Relaxed structures: Sb2AsS2

In Sb2AsS2, every S atom was replaced by O or Te. Each began in the structure of Sb2AsS2, and the atoms and the lattice relaxed within its symmetry.

Sb2AsO2 (C2/m), unstable to distortion according to a learned potential, relaxed in rev-vdW-DF2 (VASP):
{"group": "C2/m", "cell": {"a": 11.133, "b": 3.61, "c": 11.1, "beta": 116.77}, "sites": [["As", "4i", 0.1105, 0, 0.4999], ["O", "4i", 0.0961, 0.5, 0.7734], ["O", "4i", 0.1949, 0.5, 0.053], ["Sb", "4i", 0.1089, 0, 0.905], ["Sb", "4i", 0.2327, 0.5, 0.6942]]}
